Relaxed structures from a DFT study of S on O's site in BeO (P63mc)

They can include metastable forms and reference structures, such as a clean host or a free molecule. Learned potentials proposed many of the starting structures, and made any amorphous part.

A periodic cell (Be52O51S, charge +3, net moment 1 μB), relaxed in HSE06:
104
Lattice="6.7271 6.991 0 -2.6908 9.3213 0 4.0363 2.3303 8.741" pbc="T T T"
Be 0.002 6.202 0.013
Be 2.697 6.218 0
Be 2.677 10.875 0.003
Be 1.36 13.192 0.005
Be 4.026 13.212 0.001
Be 1.488 3.951 0.107
Be 5.237 10.951 0.107
S 6.729 8.859 1.315
O -1.33 8.533 1.636
O 1.334 8.559 1.647
O 4.029 8.567 1.633
O 0.005 10.886 1.639
O 4.031 3.878 1.68
O 1.403 3.993 1.72
O 0.007 6.227 1.665
O 2.717 6.248 1.675
O 5.347 6.201 1.659
O 2.699 10.888 1.656
O 5.329 10.996 1.712
O 4.018 13.246 1.654
Be 2.705 3.12 2.228
Be 4.011 5.398 2.187
Be 1.373 5.531 2.219
Be 0.021 7.742 2.191
Be 2.641 7.796 2.185
Be 1.401 10.1 2.184
Be 4.022 10.137 2.227
Be 2.702 12.436 2.188
Be 5.347 12.533 2.222
Be 4.034 14.773 2.186
Be 5.047 7.588 2.285
Be -1.02 9.901 2.289
Be 6.717 10.508 2.384
O 0.001 7.784 3.838
O 2.695 7.789 3.826
O 5.382 7.781 3.801
O 8.064 7.776 3.803
O 1.339 10.101 3.82
O 4.04 10.102 3.847
O 4.047 14.772 3.825
O 2.69 3.109 3.871
O 1.341 5.47 3.852
O 6.722 10.159 3.901
O 2.696 12.427 3.853
O 5.383 12.456 3.855
O 4.04 5.428 3.952
Be 4.047 3.823 4.304
Be 1.347 3.927 4.408
Be 5.457 6.238 4.353
Be 2.634 6.268 4.353
Be 1.34 8.555 4.383
Be 4.02 8.572 4.399
Be 6.728 8.577 4.376
Be 0.008 10.865 4.373
Be 2.689 10.854 4.36
Be 5.35 10.911 4.424
Be 4.053 13.221 4.366
Be 6.719 13.229 4.399
Be 5.386 15.518 4.394
Be 4.038 5.463 5.95
O 2.686 6.218 6.015
O 5.399 6.213 6.005
O 1.35 8.533 6.026
O 4.042 8.524 6.028
O 6.719 8.537 6.013
O 9.399 8.505 5.991
O 2.693 10.835 5.99
O 5.362 10.88 6.044
O 8.045 10.888 6.022
O 4.066 13.214 6.001
O 6.739 13.21 6.038
O 5.376 15.525 6.026
O 4.036 3.875 6.154
Be 9.273 10.008 6.477
Be 1.343 10.073 6.547
Be 2.839 12.336 6.468
Be 8.052 7.739 6.559
Be 2.693 7.77 6.568
Be 5.379 7.764 6.565
Be 4.039 10.071 6.562
Be 6.693 10.093 6.555
Be 5.408 12.43 6.563
Be 8.067 12.436 6.567
Be 4.049 14.749 6.563
Be 6.732 14.757 6.568
Be 4.04 3.706 7.819
O 9.363 10.024 8.104
O 2.75 12.353 8.096
O 6.713 5.424 8.226
O 2.702 7.735 8.221
O 5.374 7.729 8.222
O 8.056 7.743 8.215
O 4.041 10.064 8.206
O 6.717 10.086 8.204
O 5.39 12.423 8.21
O 8.088 12.423 8.223
O 6.729 14.753 8.222
O 8.069 17.08 8.202
O 4.039 5.096 8.694
Be 9.403 8.506 8.713
Be 2.702 10.833 8.71
Be 5.373 10.865 8.728
Be 8.051 10.861 8.7
Be 4.053 13.183 8.704

A periodic cell (Be52O51S, charge +2), relaxed in HSE06:
104
Lattice="6.7271 6.991 0 -2.6908 9.3213 0 4.0363 2.3303 8.741" pbc="T T T"
O 0.001 2.757 0.007
Be 0.002 6.184 0.018
Be 2.686 6.198 0.002
Be 2.689 10.87 0.011
Be 1.353 13.189 0.01
Be 4.033 13.196 0.004
Be 1.432 3.885 0.123
Be 5.297 10.886 0.122
S 6.729 8.775 1.44
O -1.323 8.54 1.632
O 1.323 8.551 1.647
O 3.94 8.568 1.634
O 0.095 10.887 1.642
O 4.039 3.889 1.68
O 1.406 3.993 1.736
O 0.004 6.227 1.668
O 2.707 6.242 1.671
O 5.338 6.211 1.653
O 2.713 10.893 1.66
O 5.332 10.995 1.73
O 4.021 13.25 1.654
Be 2.714 3.115 2.221
Be 4.017 5.42 2.18
Be 1.372 5.522 2.22
Be 5.129 7.702 2.183
Be 0.008 7.759 2.194
Be 2.637 7.794 2.186
Be -1.098 10.014 2.189
Be 1.403 10.099 2.185
Be 4.023 10.125 2.225
Be 2.705 12.439 2.187
Be 5.35 12.525 2.224
Be 4.033 14.789 2.174
Be 6.724 10.469 2.388
O 0.001 7.783 3.847
O 2.689 7.78 3.838
O 5.378 7.787 3.786
O 8.067 7.782 3.789
O 1.349 10.096 3.833
O 4.043 14.781 3.82
O 2.696 3.108 3.875
O 4.037 5.429 3.949
O 1.341 5.469 3.861
O 4.042 10.1 3.856
O 6.725 10.169 3.925
O 2.696 12.429 3.858
O 5.38 12.46 3.864
Be 4.047 3.828 4.307
Be 5.446 6.253 4.331
Be 1.352 3.926 4.412
Be 2.635 6.264 4.356
Be 1.342 8.552 4.383
Be 4.026 8.56 4.385
Be 6.727 8.574 4.363
Be 0.004 10.856 4.359
Be 2.692 10.852 4.364
Be 5.351 10.911 4.425
Be 4.05 13.23 4.365
Be 6.719 13.23 4.4
Be 5.388 15.537 4.371
Be 4.042 5.458 5.958
O 2.687 6.212 6.025
O 5.401 6.214 6.002
O 1.351 8.528 6.033
O 4.042 8.52 6.027
O 6.716 8.529 6.009
O 9.403 8.503 5.989
O 2.694 10.837 5.996
O 5.363 10.874 6.049
O 8.05 10.882 6.029
O 4.064 13.213 6.003
O 6.739 13.206 6.043
O 5.375 15.527 6.019
O 4.039 3.875 6.163
Be 9.287 10.008 6.49
Be 1.344 10.07 6.549
Be 2.829 12.342 6.483
Be 8.053 7.74 6.555
Be 2.697 7.762 6.578
Be 5.377 7.757 6.572
Be 4.038 10.065 6.566
Be 6.696 10.082 6.558
Be 5.406 12.425 6.567
Be 8.069 12.428 6.581
Be 4.048 14.749 6.565
Be 6.728 14.755 6.568
Be 4.039 3.721 7.894
O 9.356 10.016 8.108
O 2.759 12.349 8.104
O 6.713 5.418 8.226
O 2.705 7.708 8.23
O 5.366 7.697 8.228
O 8.053 7.735 8.209
O 4.038 10.051 8.208
O 6.706 10.071 8.201
O 5.4 12.415 8.208
O 8.092 12.413 8.231
O 6.727 14.749 8.221
O 8.069 17.071 8.202
Be 9.4 8.501 8.722
Be 2.702 10.831 8.718
Be 5.37 10.856 8.736
Be 8.038 10.853 8.719
Be 4.068 13.183 8.724

A periodic cell (Be52O51S, charge +1, net moment 1 μB), relaxed in HSE06:
104
Lattice="6.7271 6.991 0 -2.6908 9.3213 0 4.0363 2.3303 8.741" pbc="T T T"
Be 2.697 10.877 0.003
Be 1.344 13.197 0.003
Be 4.03 13.208 0.004
O 4.026 3.859 1.657
O 1.382 3.952 1.655
O 5.322 6.149 1.655
O 0.01 6.205 1.651
O 2.694 6.225 1.655
O -1.303 8.476 1.652
O 1.333 8.539 1.652
O 3.956 8.54 1.651
S 6.726 8.543 1.672
O 0.082 10.856 1.655
O 2.715 10.879 1.655
O 5.355 10.956 1.651
O 4.019 13.223 1.655
Be 2.698 3.096 2.196
Be 4.001 5.385 2.193
Be 1.37 5.478 2.19
Be 0.023 7.723 2.192
Be 2.642 7.77 2.191
Be 1.406 10.091 2.188
Be 4.041 10.107 2.193
Be 2.69 12.427 2.19
Be 5.356 12.483 2.189
Be 4.025 14.756 2.193
Be 5.111 7.615 2.259
Be -1.078 9.936 2.256
Be 6.727 10.408 2.256
O 1.347 5.443 3.841
O 0.003 7.759 3.845
O 2.683 7.768 3.842
O 1.358 10.091 3.839
O 4.044 10.096 3.839
O 5.379 12.439 3.84
O 4.034 14.763 3.839
O 2.691 3.1 3.854
O 4.027 5.421 3.855
O 5.346 7.747 3.863
O 8.103 7.744 3.861
O 6.727 10.134 3.861
O 2.688 12.428 3.851
Be 1.357 3.901 4.384
Be 4.036 3.875 4.372
Be 2.682 6.221 4.372
Be 5.382 6.194 4.385
Be 1.342 8.54 4.382
Be 6.725 8.543 4.376
Be 4.013 8.553 4.394
Be 0.023 10.868 4.384
Be 2.696 10.866 4.366
Be 5.363 10.892 4.392
Be 4.04 13.21 4.366
Be 6.728 13.205 4.382
Be 5.385 15.508 4.395
O 2.684 6.225 6.016
O 5.39 6.215 6.019
O 1.341 8.546 6.028
O 4.032 8.545 6.028
O 6.728 8.545 6.01
O 9.417 8.533 6.019
O 2.694 10.862 6.011
O 5.376 10.878 6.027
O 8.066 10.88 6.019
O 4.048 13.206 6.012
O 6.731 13.205 6.028
O 5.379 15.525 6.032
O 4.036 3.881 6.081
Be 2.64 3.075 6.504
Be 4.034 5.497 6.502
Be 2.746 12.394 6.497
Be 2.683 7.779 6.561
Be 5.383 7.774 6.553
Be 8.066 7.754 6.555
Be 1.346 10.091 6.56
Be 4.04 10.091 6.56
Be 6.717 10.098 6.553
Be 5.394 12.428 6.56
Be 8.07 12.435 6.561
Be 4.04 14.753 6.563
Be 6.729 14.756 6.566
Be 4.04 3.882 8.173
O 6.722 5.428 8.214
O 4.036 5.466 8.164
O 2.687 7.776 8.206
O 5.384 7.77 8.198
O 8.064 7.759 8.202
O 4.039 10.093 8.202
O 6.723 10.094 8.198
O 9.394 10.082 8.168
O 2.718 12.41 8.162
O 5.392 12.425 8.206
O 8.08 12.427 8.212
O 6.727 14.757 8.214
O 8.07 17.094 8.213
Be 5.398 6.232 8.738
Be 4.039 8.543 8.737
Be 6.725 8.545 8.738
Be 9.403 8.519 8.74
Be 2.699 10.849 8.738
Be 5.38 10.871 8.738
Be 8.047 10.879 8.738
Be 4.063 13.202 8.74
Be 9.404 13.228 8.739

A periodic cell (Be52O51S), relaxed in HSE06:
104
Lattice="6.7271 6.991 0 -2.6908 9.3213 0 4.0363 2.3303 8.741" pbc="T T T"
Be 2.701 10.874 0.002
Be 1.34 13.197 0
Be 4.032 13.215 0.003
O 4.025 3.861 1.65
S 6.73 8.546 1.637
O 1.375 3.953 1.651
O 0.01 6.209 1.652
O 2.693 6.226 1.65
O 5.324 6.156 1.652
O -1.301 8.486 1.654
O 1.337 8.542 1.652
O 3.964 8.537 1.652
O 0.077 10.855 1.654
O 2.717 10.879 1.651
O 5.36 10.953 1.654
O 4.024 13.226 1.651
Be 2.686 3.094 2.188
Be 4.007 5.394 2.185
Be 1.367 5.471 2.186
Be 0.019 7.734 2.189
Be 2.653 7.772 2.187
Be 1.398 10.096 2.184
Be 4.051 10.101 2.188
Be 2.692 12.43 2.182
Be 5.361 12.476 2.186
Be 4.028 14.77 2.187
Be 5.164 7.644 2.278
Be -1.129 9.97 2.281
Be 6.729 10.351 2.279
O 2.686 3.098 3.843
O 4.024 5.426 3.839
O 1.347 5.45 3.837
O 0.007 7.759 3.844
O 2.68 7.77 3.84
O 1.363 10.09 3.836
O 4.048 10.098 3.84
O 2.693 12.428 3.834
O 5.38 12.445 3.838
O 4.036 14.767 3.838
O 5.332 7.742 3.894
O 8.121 7.735 3.896
O 6.725 10.157 3.894
Be 1.354 3.903 4.387
Be 4.034 3.877 4.361
Be 2.685 6.221 4.369
Be 5.376 6.198 4.386
Be 1.343 8.543 4.381
Be 4.017 8.55 4.397
Be 6.728 8.546 4.353
Be 0.023 10.867 4.389
Be 2.699 10.869 4.362
Be 5.37 10.896 4.398
Be 4.038 13.214 4.363
Be 6.729 13.207 4.382
Be 5.389 15.515 4.401
O 4.037 3.884 6.011
O 2.682 6.225 6.007
O 5.394 6.212 6.016
O 1.344 8.546 6.029
O 6.727 8.546 6.015
O 9.424 8.536 6.018
O 4.03 8.552 6.034
O 2.693 10.864 6.002
O 5.374 10.88 6.035
O 8.072 10.887 6.016
O 4.047 13.21 6.004
O 6.731 13.206 6.029
O 5.38 15.524 6.039
Be 2.669 3.093 6.514
Be 4.035 5.468 6.509
Be 5.383 7.77 6.549
Be 6.727 10.1 6.549
Be 2.718 12.413 6.504
Be 2.689 7.773 6.561
Be 8.07 7.763 6.551
Be 1.348 10.099 6.557
Be 4.034 10.101 6.562
Be 5.386 12.431 6.558
Be 8.076 12.432 6.559
Be 4.036 14.752 6.563
Be 6.729 14.758 6.565
O 4.035 5.483 8.124
O 9.379 10.075 8.127
O 2.732 12.404 8.122
O 6.719 5.427 8.214
O 2.686 7.782 8.205
O 5.385 7.777 8.197
O 8.062 7.757 8.201
O 4.042 10.094 8.204
O 6.72 10.096 8.197
O 5.397 12.427 8.203
O 8.084 12.429 8.211
O 6.729 14.758 8.211
O 8.072 17.099 8.21
Be 4.037 3.884 8.44
Be 5.378 6.225 8.73
Be 4.038 8.546 8.737
Be 6.726 8.547 8.735
Be 9.403 8.541 8.731
Be 2.701 10.874 8.733
Be 5.383 10.873 8.737
Be 8.066 10.869 8.73
Be 4.046 13.192 8.734
Be 9.424 13.22 8.734

A periodic cell (Be52O51S, charge -1, net moment 1 μB), relaxed in HSE06:
104
Lattice="6.7271 6.991 0 -2.6908 9.3213 0 4.0363 2.3303 8.741" pbc="T T T"
Be 1.358 8.539 0.023
Be 0.002 10.866 0.005
Be 2.691 10.888 0.005
Be 1.329 13.219 0.029
Be 4.028 13.219 0
O 1.348 3.929 1.649
O 5.397 6.097 1.571
O -0.011 6.209 1.643
O 2.6 6.183 1.567
O 3.945 8.643 1.57
O 2.697 10.908 1.648
O 5.358 10.965 1.646
O 4.027 13.217 1.646
O 4.01 3.889 1.662
O -1.283 8.482 1.65
O 1.354 8.533 1.66
S 6.657 8.501 1.677
O 0.066 10.856 1.657
Be 2.69 3.111 2.181
Be 1.336 5.455 2.163
Be 3.999 5.589 2.229
Be 0.045 7.741 2.183
Be 2.81 7.681 2.23
Be 1.398 10.078 2.178
Be 4.039 10.125 2.164
Be 2.665 12.46 2.176
Be 5.355 12.477 2.181
Be 4.039 14.766 2.164
Be 4.986 7.549 2.321
Be -1.152 9.979 2.269
Be 6.711 10.316 2.267
O 2.677 3.098 3.841
O 1.344 5.456 3.829
O -0.005 7.763 3.846
O 1.357 10.101 3.837
O 4.043 10.102 3.83
O 2.69 12.429 3.836
O 5.373 12.449 3.838
O 4.028 14.77 3.83
O 4.019 5.397 3.9
O 8.123 7.737 3.896
O 2.646 7.793 3.901
O 6.723 10.166 3.893
O 5.359 7.765 3.961
Be 1.351 3.912 4.378
Be 4.028 3.867 4.368
Be 2.691 6.233 4.371
Be 5.363 6.21 4.391
Be 4.015 8.544 4.399
Be 1.326 8.553 4.384
Be 6.729 8.552 4.354
Be 0.018 10.871 4.381
Be 2.699 10.871 4.353
Be 5.365 10.897 4.388
Be 4.029 13.221 4.359
Be 6.726 13.213 4.371
Be 5.377 15.518 4.391
O 4.034 3.872 6.022
O 2.678 6.23 6.015
O 5.387 6.206 6.029
O 9.422 8.537 6.012
O 1.323 8.553 6.036
O 4.019 8.56 6.043
O 6.732 8.557 6.019
O 2.694 10.868 5.999
O 5.367 10.889 6.027
O 8.067 10.897 6.009
O 4.042 13.212 6.006
O 6.721 13.213 6.022
O 5.37 15.524 6.034
Be 2.664 3.096 6.511
Be 4.028 5.458 6.513
Be 5.375 7.771 6.535
Be 8.065 7.765 6.548
Be 6.721 10.107 6.544
Be 2.711 12.415 6.512
Be 2.676 7.78 6.557
Be 1.348 10.102 6.551
Be 4.034 10.103 6.565
Be 5.38 12.435 6.562
Be 8.07 12.446 6.55
Be 4.029 14.755 6.569
Be 6.715 14.765 6.57
O 4.023 5.471 8.132
O 9.37 10.077 8.11
O 2.725 12.408 8.13
O 6.714 5.43 8.218
O 2.679 7.782 8.201
O 5.361 7.762 8.173
O 8.056 7.759 8.18
O 4.044 10.099 8.204
O 6.715 10.101 8.176
O 5.39 12.431 8.207
O 8.071 12.454 8.183
O 6.717 14.771 8.214
O 8.088 17.095 8.184
Be 4.021 3.876 8.481
Be 5.364 6.216 8.731
Be 4.032 8.547 8.731
Be 6.702 8.54 8.704
Be 9.413 8.534 8.712
Be 2.703 10.876 8.738
Be 8.057 10.892 8.711
Be 9.414 13.221 8.731

A periodic cell (Be52O51S, charge -2), relaxed in HSE06:
104
Lattice="6.7271 6.991 0 -2.6908 9.3213 0 4.0363 2.3303 8.741" pbc="T T T"
Be 1.352 8.544 0.042
Be -0.003 10.866 0.008
Be 2.687 10.889 0.006
Be 1.326 13.21 0.049
O 5.442 6.038 1.537
O 2.565 6.169 1.543
O 3.931 8.708 1.54
O 1.338 3.922 1.644
O -0.018 6.207 1.639
O -1.3 8.471 1.646
O 1.282 8.578 1.632
O 2.692 10.907 1.643
O 5.363 10.966 1.642
O 1.316 13.116 1.629
O 4.035 13.191 1.641
S 6.645 8.489 1.674
O 0.039 10.852 1.651
Be 2.697 3.108 2.168
Be 1.337 5.454 2.153
Be 0.05 7.751 2.167
Be 1.384 10.071 2.161
Be 4.028 10.136 2.155
Be 2.645 12.454 2.162
Be 5.359 12.472 2.176
Be 4.037 14.74 2.155
Be 4.016 5.871 2.327
Be 3.037 7.569 2.321
Be -1.16 9.967 2.264
Be 6.711 10.308 2.263
Be 4.973 7.551 2.364
O 2.673 3.095 3.841
O 1.348 5.461 3.827
O -0.014 7.764 3.843
O 1.352 10.109 3.834
O 4.046 10.105 3.831
O 2.693 12.421 3.835
O 5.374 12.448 3.837
O 4.026 14.764 3.831
O 4.024 5.369 3.943
O 8.129 7.736 3.898
O 2.622 7.818 3.945
O 6.731 10.176 3.895
O 5.409 7.797 4.02
Be 2.7 10.867 4.345
Be 1.359 3.921 4.374
Be 4.029 3.853 4.363
Be 2.707 6.245 4.363
Be 5.356 6.221 4.381
Be 4.021 8.537 4.392
Be 1.312 8.564 4.378
Be 6.753 8.567 4.375
Be 0.02 10.873 4.376
Be 5.366 10.896 4.385
Be 4.024 13.218 4.352
Be 6.729 13.216 4.362
Be 5.371 15.515 4.386
O 4.033 3.861 6.029
O 2.678 6.231 6.018
O 5.387 6.205 6.033
O 9.421 8.536 6.011
O 1.313 8.556 6.037
O 4.019 8.563 6.048
O 6.747 8.567 6.035
O 2.695 10.866 5.995
O 5.368 10.889 6.024
O 8.069 10.902 6.008
O 4.037 13.209 6.002
O 6.718 13.214 6.012
O 5.365 15.523 6.031
Be 2.662 3.093 6.516
Be 4.027 5.453 6.508
Be 5.378 7.773 6.529
Be 1.349 10.1 6.547
Be 2.707 12.41 6.515
Be 8.071 12.451 6.545
Be 2.674 7.782 6.55
Be 8.067 7.764 6.558
Be 4.033 10.102 6.564
Be 6.723 10.113 6.555
Be 5.379 12.436 6.559
Be 4.024 14.754 6.568
Be 6.712 14.765 6.568
O 4.019 5.464 8.13
O 9.364 10.072 8.111
O 2.719 12.403 8.132
O 6.703 5.425 8.206
O 2.68 7.779 8.195
O 5.354 7.757 8.163
O 8.053 7.751 8.177
O 4.039 10.096 8.196
O 6.709 10.106 8.174
O 5.386 12.44 8.195
O 8.069 12.464 8.167
O 6.72 14.768 8.201
O 8.094 17.085 8.168
Be 4.011 3.868 8.485
Be 5.362 6.213 8.729
Be 4.032 8.546 8.728
Be 6.698 8.537 8.713
Be 9.412 8.514 8.719
Be 2.7 10.867 8.739
Be 8.045 10.902 8.719
Be 9.411 13.218 8.727
Be 8.062 15.543 8.74

A periodic cell (Be52O51S, charge +4), relaxed in DD-RSH-CAM:
104
Lattice="6.7271 6.991 0 -2.6908 9.3213 0 4.0363 2.3303 8.741" pbc="T T T"
Be 0.014 6.198 0.016
Be 2.71 6.218 0.022
Be 1.337 8.537 -0.001
Be 2.678 10.898 0.017
Be 1.37 13.205 0.014
Be 4.041 13.215 0.008
Be 1.464 3.908 0.094
Be 5.419 6.117 0.092
Be 3.904 8.619 0.09
Be 5.258 10.958 0.091
S 6.522 8.673 0.953
O -1.337 8.543 1.63
O 1.333 3.886 1.734
O 4.011 3.887 1.715
O 0.001 6.216 1.668
O 2.692 6.22 1.695
O 5.348 6.233 1.735
O 1.312 8.55 1.652
O 3.926 8.559 1.706
O 0.013 10.881 1.652
O 2.691 10.894 1.666
O 5.323 10.976 1.705
O 4.016 13.256 1.661
Be 2.687 3.087 2.218
Be 3.992 5.406 2.208
Be 1.35 5.506 2.213
Be 0.007 7.747 2.196
Be 2.588 7.786 2.219
Be -1.088 9.946 2.238
Be 1.383 10.096 2.181
Be 2.708 12.433 2.184
Be 5.339 12.531 2.217
Be 4.051 14.776 2.219
Be 3.997 10.135 2.253
Be 4.956 7.613 2.389
Be 6.657 10.561 2.389
O 1.328 5.458 3.841
O -0.002 7.78 3.848
O 8.064 7.775 3.789
O 1.346 10.09 3.824
O 2.716 12.424 3.846
O 5.392 12.443 3.849
O 4.062 14.775 3.841
O 2.678 7.778 3.853
O 5.364 7.781 3.856
O 4.039 10.096 3.863
O 6.707 10.132 3.859
O 2.697 3.107 3.966
O 4.042 5.436 3.974
Be 4.099 3.85 4.215
Be 0.012 10.788 4.348
Be 1.284 3.952 4.38
Be 5.483 6.244 4.376
Be 2.604 6.272 4.365
Be 1.335 8.548 4.398
Be 4.007 8.57 4.436
Be 6.727 8.56 4.382
Be 2.695 10.842 4.358
Be 5.338 10.902 4.434
Be 4.08 13.223 4.361
Be 6.712 13.235 4.403
Be 5.398 15.524 4.402
Be 2.644 3.076 5.903
Be 4.039 5.499 5.891
O 2.684 6.223 6.013
O 5.412 6.208 6.013
O 1.356 8.547 6.043
O 6.74 8.541 6.027
O 9.426 8.528 5.999
O 2.722 10.816 5.983
O 8.066 10.886 6.014
O 4.114 13.218 5.985
O 6.762 13.212 6.046
O 5.395 15.551 6.041
O 4.027 3.891 6.104
O 4.054 8.516 6.05
O 5.394 10.872 6.051
Be 2.974 12.272 6.44
Be 2.697 7.776 6.577
Be 5.397 7.758 6.583
Be 8.078 7.769 6.578
Be 4.072 10.049 6.571
Be 1.363 10.081 6.557
Be 6.728 10.084 6.573
Be 5.45 12.43 6.569
Be 8.083 12.438 6.578
Be 4.076 14.759 6.564
Be 6.743 14.768 6.576
Be 4.199 3.798 7.637
O 2.819 12.365 8.013
O 6.743 5.437 8.234
O 2.703 7.745 8.229
O 5.399 7.719 8.246
O 4.059 10.063 8.209
O 6.759 10.092 8.227
O 5.415 12.424 8.217
O 8.091 12.425 8.248
O 6.737 14.77 8.237
O 8.082 17.103 8.221
O 8.113 7.798 8.251
O 4.075 5.189 8.586
O 9.658 10.203 8.587
Be 2.73 10.839 8.703
Be 4.088 13.196 8.706

A periodic cell (Be52O51S, charge +3, net moment 1 μB), relaxed in DD-RSH-CAM:
104
Lattice="6.7271 6.991 0 -2.6908 9.3213 0 4.0363 2.3303 8.741" pbc="T T T"
Be 0.003 6.203 0.015
Be 2.673 10.875 0.003
Be 1.364 13.192 0.001
Be 4.022 13.219 0.001
Be 1.512 3.966 0.112
Be 5.212 10.969 0.114
S 6.728 8.873 1.304
O -1.326 8.532 1.641
O 4.027 8.562 1.638
O 0.006 10.88 1.643
O 4.031 3.879 1.679
O 1.402 3.995 1.716
O 0.007 6.227 1.667
O 2.714 6.246 1.673
O 5.343 6.199 1.662
O 1.337 8.557 1.65
O 2.698 10.887 1.658
O 5.327 10.998 1.711
O 4.018 13.247 1.655
Be 2.706 3.119 2.227
Be 4.01 5.398 2.174
Be 1.374 5.529 2.219
Be 0.023 7.738 2.192
Be 2.641 7.795 2.185
Be 1.402 10.1 2.185
Be 4.019 10.136 2.231
Be 2.702 12.436 2.186
Be 5.346 12.531 2.223
Be 4.034 14.772 2.188
Be 5.043 7.583 2.288
Be -1.014 9.895 2.294
Be 6.719 10.513 2.384
O 0.001 7.783 3.841
O 2.694 7.787 3.828
O 5.38 7.779 3.801
O 8.069 7.775 3.804
O 1.341 10.1 3.823
O 4.04 10.102 3.848
O 4.046 14.773 3.827
O 2.692 3.11 3.867
O 1.341 5.471 3.852
O 6.723 10.165 3.899
O 2.694 12.428 3.851
O 5.38 12.458 3.855
O 4.039 5.424 3.957
Be 4.046 3.824 4.286
Be 1.347 3.929 4.409
Be 5.456 6.236 4.354
Be 2.631 6.268 4.354
Be 1.339 8.554 4.382
Be 4.018 8.571 4.399
Be 6.729 8.579 4.375
Be 0.011 10.866 4.375
Be 2.69 10.855 4.363
Be 5.35 10.913 4.424
Be 4.052 13.222 4.368
Be 6.718 13.228 4.398
Be 5.387 15.516 4.394
Be 4.038 5.461 5.954
O 2.688 6.218 6.013
O 5.397 6.213 6.002
O 1.351 8.535 6.027
O 4.042 8.524 6.028
O 6.718 8.537 6.01
O 9.398 8.507 5.99
O 2.696 10.837 5.992
O 5.364 10.879 6.043
O 8.046 10.887 6.021
O 4.065 13.213 6.004
O 6.739 13.208 6.038
O 5.376 15.524 6.025
O 4.036 3.88 6.166
Be 9.269 10.007 6.481
Be 1.344 10.074 6.545
Be 2.844 12.335 6.473
Be 8.052 7.737 6.554
Be 2.693 7.769 6.565
Be 5.379 7.764 6.562
Be 4.041 10.069 6.563
Be 6.693 10.094 6.552
Be 5.409 12.43 6.561
Be 8.068 12.437 6.566
Be 4.048 14.749 6.559
Be 6.733 14.756 6.565
Be 4.04 3.701 7.817
O 9.36 10.022 8.099
O 2.752 12.349 8.094
O 6.715 5.425 8.227
O 2.699 7.738 8.223
O 5.377 7.73 8.222
O 8.056 7.743 8.213
O 4.041 10.064 8.207
O 6.717 10.087 8.202
O 5.39 12.422 8.21
O 8.087 12.425 8.226
O 6.729 14.754 8.221
O 8.068 17.082 8.202
O 4.039 5.069 8.702
Be 9.402 8.508 8.709
Be 6.736 8.553 8.737
Be 2.704 10.833 8.71
Be 5.373 10.864 8.73
Be 8.047 10.862 8.702
Be 4.056 13.182 8.704

A periodic cell (Be52O51S, charge +2), relaxed in DD-RSH-CAM:
104
Lattice="6.7271 6.991 0 -2.6908 9.3213 0 4.0363 2.3303 8.741" pbc="T T T"
O 0.002 2.734 0.023
Be 0 6.189 0.021
Be 2.687 6.201 0.001
Be 2.687 10.87 0.012
Be 1.354 13.19 0.007
Be 4.03 13.199 0.006
Be 1.45 3.898 0.129
Be 5.277 10.899 0.132
S 6.727 8.782 1.446
O -1.319 8.538 1.636
O 3.944 8.561 1.638
O 0.092 10.881 1.646
O 4.037 3.89 1.679
O 1.404 3.996 1.736
O 0.004 6.228 1.673
O 2.703 6.24 1.672
O 5.333 6.208 1.653
O 1.328 8.549 1.651
O 2.712 10.892 1.662
O 5.333 10.999 1.733
O 4.02 13.252 1.657
Be 2.714 3.115 2.22
Be 4.015 5.42 2.17
Be 1.372 5.52 2.217
Be 5.126 7.694 2.188
Be 0.011 7.759 2.191
Be 2.64 7.793 2.182
Be -1.096 10.009 2.194
Be 1.402 10.099 2.183
Be 4.021 10.125 2.225
Be 2.703 12.439 2.183
Be 5.347 12.524 2.222
Be 4.033 14.79 2.174
Be 6.723 10.472 2.394
O -0.001 7.781 3.845
O 2.685 7.782 3.836
O 5.374 7.785 3.791
O 8.077 7.78 3.794
O 1.351 10.095 3.833
O 4.044 14.778 3.82
O 2.697 3.109 3.873
O 1.341 5.47 3.858
O 4.039 10.101 3.855
O 6.724 10.174 3.926
O 2.695 12.43 3.854
O 5.379 12.462 3.862
O 4.037 5.425 3.953
Be 4.047 3.826 4.293
Be 2.633 6.265 4.349
Be 5.447 6.251 4.326
Be 1.35 3.926 4.413
Be 1.34 8.551 4.383
Be 4.024 8.56 4.386
Be 6.729 8.573 4.366
Be 0.009 10.857 4.364
Be 2.692 10.853 4.366
Be 5.35 10.912 4.426
Be 4.051 13.228 4.367
Be 6.719 13.23 4.399
Be 5.388 15.535 4.373
Be 4.041 5.458 5.955
O 2.69 6.211 6.013
O 5.396 6.211 5.992
O 1.352 8.53 6.034
O 4.04 8.52 6.029
O 6.717 8.532 6.013
O 9.4 8.507 5.992
O 2.696 10.84 5.997
O 5.362 10.877 6.047
O 8.053 10.882 6.028
O 4.063 13.211 6.005
O 6.74 13.204 6.042
O 5.376 15.523 6.022
O 4.04 3.884 6.176
Be 9.285 10.009 6.493
Be 1.344 10.072 6.548
Be 2.83 12.342 6.486
Be 8.053 7.736 6.552
Be 2.696 7.759 6.574
Be 5.377 7.755 6.565
Be 4.04 10.066 6.564
Be 6.695 10.087 6.555
Be 5.408 12.426 6.567
Be 8.071 12.429 6.577
Be 4.046 14.749 6.56
Be 6.731 14.753 6.568
Be 4.04 3.715 7.895
O 9.359 10.015 8.102
O 2.756 12.347 8.098
O 6.712 5.416 8.227
O 2.706 7.712 8.229
O 5.364 7.702 8.225
O 8.054 7.737 8.209
O 4.04 10.054 8.205
O 6.709 10.071 8.198
O 5.399 12.415 8.208
O 8.092 12.414 8.23
O 6.727 14.749 8.222
O 8.071 17.071 8.202
Be 9.401 8.503 8.717
Be 2.705 10.831 8.719
Be 5.373 10.856 8.737
Be 8.037 10.854 8.719
Be 4.069 13.18 8.724
